Relaxed structures: Cd2Ge2P3Sb

In Cd2Ge2P3Sb, every Cd atom was replaced by Mg, Zn or Hg. Each began in the structure of Cd2Ge2P3Sb, and the atoms and the lattice relaxed within its symmetry.

Cd2Ge2P3Sb (C2), relaxed in HISS+SOC:
{"group": "C2", "cell": {"a": 12.472, "b": 5.839, "c": 5.931, "beta": 117.04}, "sites": [["Cd", "4c", 0.1344, 0.9989, 0.8652], ["Ge", "4c", 0.1305, 0.534, 0.3954], ["P", "2b", 0, 0.7419, 0.5], ["P", "4c", 0.2496, 0.7747, 0.2867], ["Sb", "2a", 0, 0.2927, 0]]}

Mg2Ge2P3Sb (C2), relaxed in HISS+SOC:
{"group": "C2", "cell": {"a": 12.27, "b": 5.852, "c": 5.956, "beta": 117.53}, "sites": [["Ge", "4c", 0.1299, 0.5348, 0.3947], ["Mg", "4c", 0.1376, 0.9968, 0.8661], ["P", "2b", 0, 0.7464, 0.5], ["P", "4c", 0.2498, 0.7754, 0.2869], ["Sb", "2a", 0, 0.2895, 0]]}

Zn2Ge2P3Sb (C2), relaxed in HISS+SOC:
{"group": "C2", "cell": {"a": 12.293, "b": 5.584, "c": 5.625, "beta": 116.48}, "sites": [["Ge", "4c", 0.1299, 0.536, 0.3953], ["P", "2b", 0, 0.7671, 0.5], ["P", "4c", 0.25, 0.7725, 0.2611], ["Sb", "2a", 0, 0.2669, 0], ["Zn", "4c", 0.1343, 0.9994, 0.8632]]}

Hg2Ge2P3Sb (C2), relaxed in HISS+SOC:
{"group": "C2", "cell": {"a": 12.524, "b": 5.794, "c": 5.852, "beta": 116.61}, "sites": [["Ge", "4c", 0.1309, 0.5344, 0.3961], ["Hg", "4c", 0.1329, 0.9987, 0.8637], ["P", "2b", 0, 0.7454, 0.5], ["P", "4c", 0.2498, 0.774, 0.2801], ["Sb", "2a", 0, 0.2901, 0]]}

Hg2Ge2P3Sb (C2), held on the lattice of Cd2Ge2P3Sb, relaxed in r2SCAN:
{"group": "C2", "cell": {"a": 12.542, "b": 5.875, "c": 5.973, "beta": 117.08}, "sites": [["Ge", "4c", 0.1308, 0.5346, 0.3955], ["Hg", "4c", 0.1336, 0.9982, 0.8623], ["P", "2b", 0, 0.7438, 0.5], ["P", "4c", 0.2494, 0.7754, 0.2818], ["Sb", "2a", 0, 0.2896, 0]]}

Hg2Ge2P3Sb (C2), held on the lattice of Cd2Ge2P3Sb, relaxed in PBEsol:
{"group": "C2", "cell": {"a": 12.521, "b": 5.826, "c": 5.922, "beta": 116.93}, "sites": [["Ge", "4c", 0.1304, 0.5351, 0.3951], ["Hg", "4c", 0.1349, 0.9974, 0.863], ["P", "2b", 0, 0.7479, 0.5], ["P", "4c", 0.2494, 0.7755, 0.2784], ["Sb", "2a", 0, 0.2861, 0]]}

Hg2Ge2P3Sb (C2), held on the lattice of Cd2Ge2P3Sb, relaxed in HISS+SOC:
{"group": "C2", "cell": {"a": 12.472, "b": 5.839, "c": 5.931, "beta": 117.04}, "sites": [["Ge", "4c", 0.131, 0.534, 0.3957], ["Hg", "4c", 0.1321, 0.9985, 0.863], ["P", "2b", 0, 0.7444, 0.5], ["P", "4c", 0.2497, 0.7746, 0.2812], ["Sb", "2a", 0, 0.291, 0]]}
